Relaxed structures: BiSbTe

A uniaxial stress strained BiSbTe along [1-100]. Positive strain is tensile. The atoms and the rest of the lattice relaxed, so that the only stress is the imposed one.

BiSbTe (P3m1), +1.5% uniaxial strain along [1-100], relaxed in PBEsol (GPAW):
{"group": "Cm", "cell": {"a": 7.688, "b": 4.344, "c": 17.428, "beta": 90.56}, "sites": [["Bi", "2a", 0.1666, 0.5, 0.5692], ["Bi", "2a", 0.1675, 0.5, 0.8901], ["Bi", "2a", 0.3326, 0, 0.4273], ["Sb", "2a", 0.3336, 0, 0.1137], ["Sb", "2a", 0.4995, 0.5, 0.6602], ["Sb", "2a", 0.4998, 0.5, 0.3364], ["Te", "2a", 0.1661, 0.5, 0.2074], ["Te", "2a", 0.3344, 0, 0.7907], ["Te", "2a", 0.5, 0.5, 0.0051]]}

BiSbTe (P3m1), +3% uniaxial strain along [1-100], relaxed in PBEsol (GPAW):
{"group": "Cm", "cell": {"a": 7.802, "b": 4.328, "c": 17.313, "beta": 91.05}, "sites": [["Bi", "2a", 0.1661, 0.5, 0.5691], ["Bi", "2a", 0.1679, 0.5, 0.8902], ["Bi", "2a", 0.3327, 0, 0.4273], ["Sb", "2a", 0.3337, 0, 0.1137], ["Sb", "2a", 0.4989, 0.5, 0.6599], ["Sb", "2a", 0.4998, 0.5, 0.3365], ["Te", "2a", 0.1665, 0.5, 0.2073], ["Te", "2a", 0.3346, 0, 0.791], ["Te", "2a", 0.4999, 0.5, 0.0051]]}

BiSbTe (P3m1), +4.5% uniaxial strain along [1-100], relaxed in PBEsol (GPAW):
{"group": "Cm", "cell": {"a": 7.916, "b": 4.31, "c": 17.185, "beta": 91.55}, "sites": [["Bi", "2a", 0.1654, 0.5, 0.5691], ["Bi", "2a", 0.1678, 0.5, 0.8902], ["Bi", "2a", 0.3337, 0, 0.4273], ["Sb", "2a", 0.0002, 0, 0.3365], ["Sb", "2a", 0.3337, 0, 0.1139], ["Sb", "2a", 0.4986, 0.5, 0.6599], ["Te", "2a", 0.1673, 0.5, 0.2073], ["Te", "2a", 0.3338, 0, 0.7909], ["Te", "2a", 0.4994, 0.5, 0.005]]}

BiSbTe (P3m1), +4.5% uniaxial strain along [1-100], other dimensions held, relaxed in PBEsol (GPAW):
{"group": "Cm", "cell": {"a": 7.915, "b": 4.373, "c": 17.517, "beta": 90.0}, "sites": [["Bi", "2a", 0.1707, 0.5, 0.1088], ["Bi", "2a", 0.1716, 0.5, 0.4291], ["Bi", "2a", 0.3263, 0, 0.5747], ["Sb", "2a", 0, 0, 0.3404], ["Sb", "2a", 0.3311, 0, 0.8872], ["Sb", "2a", 0.4977, 0.5, 0.6634], ["Te", "2a", 0.0003, 0, 0.995], ["Te", "2a", 0.161, 0.5, 0.7954], ["Te", "2a", 0.3412, 0, 0.206]]}
